Relaxed structures: LiC6

In LiC6, one Li atom in 4 was replaced by Zn or Au. All runs used one cell of 28 atoms, in which the atoms and the lattice relaxed.

LiC6 (Cmmm), relaxed in PBEsol (VASP):
{"group": "Cmmm", "cell": {"a": 4.312, "b": 7.471, "c": 3.657}, "sites": [["C", "4h", 0.1664, 0.5, 0.5], ["C", "8q", 0.1669, 0.1668, 0.5], ["Li", "2a", 0, 0, 0]]}

Zn substituting for Li in LiC6 (Cmmm), 1 in 4, relaxed in PBEsol (VASP):
{"group": "Fmmm", "cell": {"a": 8.573, "b": 8.72, "c": 14.867}, "sites": [["C", "16l", 0.0834, 0.25, 0.25], ["C", "16o", 0.1673, 0.2375, 0.5], ["C", "32p", 0.0839, 0.2283, 0.4167], ["C", "32p", 0.1668, 0.2416, 0.3335], ["Li", "4b", 0, 0, 0.5], ["Li", "8d", 0.25, 0, 0.25], ["Zn", "4a", 0, 0, 0]]}
